Relaxed structures: Ti3MoCo2Cu2

One point defect at a time was put into Ti3MoCo2Cu2: Co vacancy; Cu vacancy (next to 4 Co and 5 Ti); Mo vacancy. The perfect cell has 32 atoms. Its lattice was held, and the atoms relaxed.

Ti3MoCo2Cu2 (P4mm), relaxed in PBEsol:
{"group": "P4mm", "cell": {"a": 4.272, "c": 5.766}, "sites": [["Co", "2c", 0, 0.5, 0.8738], ["Cu", "1a", 0, 0, 0.1058], ["Cu", "1b", 0.5, 0.5, 0.118], ["Mo", "1a", 0, 0, 0.644], ["Ti", "1b", 0.5, 0.5, 0.6679], ["Ti", "2c", 0, 0.5, 0.3584]]}

A neutral Co vacancy in Ti3MoCo2Cu2 (P4mm), 32-atom cell, relaxed in PBEsol (doubtful: the result may have an error that comes from the set-up or the analysis):
{"group": "Imm2", "cell": {"a": 8.544, "b": 8.544, "c": 11.532}, "sites": [["Co", "2a", 0, 0, 0.815], ["Co", "2b", 0, 0.5, 0.3133], ["Co", "2b", 0, 0.5, 0.8093], ["Co", "8e", 0.2483, 0.249, 0.8135], ["Cu", "4c", 0.2401, 0, 0.1994], ["Cu", "4c", 0.2499, 0.5, 0.1979], ["Cu", "4d", 0, 0.2459, 0.1903], ["Cu", "4d", 0, 0.2494, 0.6925], ["Mo", "4c", 0.2485, 0, 0.4272], ["Mo", "4c", 0.2487, 0.5, 0.4285], ["Ti", "2a", 0, 0, 0.0664], ["Ti", "2a", 0, 0, 0.575], ["Ti", "2b", 0, 0.5, 0.0709], ["Ti", "2b", 0, 0.5, 0.5714], ["Ti", "4d", 0, 0.2431, 0.4115], ["Ti", "4d", 0, 0.2515, 0.9173], ["Ti", "8e", 0.248, 0.25, 0.5706]]}

A neutral Cu vacancy (next to 4 Co and 5 Ti) in Ti3MoCo2Cu2 (P4mm), 32-atom cell, relaxed in PBEsol:
{"group": "I4mm", "cell": {"a": 8.544, "c": 11.532}, "sites": [["Co", "8d", 0, 0.2527, 0.3131], ["Co", "8d", 0, 0.2567, 0.812], ["Cu", "2a", 0, 0, 0.1917], ["Cu", "4b", 0, 0.5, 0.1878], ["Cu", "8c", 0.2477, 0.2477, 0.1982], ["Mo", "8c", 0.249, 0.249, 0.4286], ["Ti", "2a", 0, 0, 0.4126], ["Ti", "2a", 0, 0, 0.9006], ["Ti", "4b", 0, 0.5, 0.4198], ["Ti", "8d", 0, 0.2414, 0.5764], ["Ti", "8d", 0, 0.2474, 0.069]]}

A neutral Mo vacancy in Ti3MoCo2Cu2 (P4mm), 32-atom cell, spin-polarized, relaxed in PBEsol (doubtful: the result may have an error that comes from the set-up or the analysis):
{"group": "I4mm", "cell": {"a": 8.544, "c": 11.532}, "sites": [["Co", "8d", 0, 0.2397, 0.0701], ["Co", "8d", 0, 0.2494, 0.5617], ["Cu", "2a", 0, 0, 0.4472], ["Cu", "2a", 0, 0, 0.9498], ["Cu", "4b", 0, 0.5, 0.4486], ["Cu", "8c", 0.2492, 0.2492, 0.4401], ["Mo", "2a", 0, 0, 0.6786], ["Mo", "4b", 0, 0.5, 0.1795], ["Ti", "8c", 0.2444, 0.2444, 0.6645], ["Ti", "8d", 0, 0.2438, 0.3126], ["Ti", "8d", 0, 0.2511, 0.8235]]}
